Mo2FeCo3Ga2 (Pn-3m)

The starting structure is that of V2MnCo3Ga2 (Pn-3m), with Mn replaced by Fe, and V replaced by Mo.

Method
VASP relaxed the atoms and the lattice in PBE, with PBE PAW potentials (Fe_pv, Co, Ga_d, Mo_pv), a 520 eV cutoff, Gaussian smearing of 0.1 eV and 5×5×5 k-points along the computed cell's own vectors. The spins are collinear and spin–orbit coupling is left out, so no moment has an orbital part. An atom's moment is the part within a sphere round it, so the atoms' moments needn't add up to the cell's. In a test, such moments on V to Ni lay typically 0.2 to 0.4 μB from measured ordered moments. In a test, a search of spin orders like the one below ended with antiparallel spins for three in four known antiferromagnets, and with parallel ones for seven in eight ferromagnets.

Computing times, on virtual CPUs of a shared Intel Xeon server
Method | k-points | Work | Runs | Total CPU time
PBE (VASP) | 5×5×5 | 1 cell of 16 atoms, relaxed | 4 | 2 h
A total includes any relaxation, mostly from another method's geometry, and further runs for band edges, spin states, other properties or references, whose cells and meshes can differ.

The PBE formation energy is against the pure elements, each relaxed by the same method, and has no fitted corrections. In a test on known compounds, such values lay typically 0.05 eV per atom from measured enthalpies, and over 0.18 in one case of ten. It doesn't show whether the crystal is stable against other compounds.

Structure
The crystal is cubic, Pn-3m (No. 224, origin choice 1), with a = 5.888 Å. These and the sites are of the conventional cell, and the computed one has 16 atoms.

Element | Site | Position | Spin moment in PBE (μB)
Fe | 2a | 0, 0, 0 | 1.37
Co | 6d | 0, 0, 1/2 | 1.04
Ga | 4c | 1/4, 1/4, 3/4 | −0.02
Mo | 4b | 1/4, 1/4, 1/4 | 0.16

Results
Property | Method and value
Net spin moment of the 16-atom cell | PBE gives 9.54 μB
Formation energy | PBE gives −0.069 eV/atom
Volume | PBE gives 12.76 Å³ per atom

In PBE the state given has parallel spins, and no gap or one of under 0.1 eV. Its spins started with sizes of 3 μB on Fe and 2.5 μB on Co. The crystal was first relaxed from a start with parallel spins, and two other patterns of signs were then tried at that geometry. The first state is the one given. The nearest other had antiparallel spins that cancel, and lay 48 meV per atom of Co or Fe above it. An order that wasn't tried may lie lower. The relaxation kept the symmetry of the atoms and their starting spins. Any distortions of under 0.02 Å were then averaged out.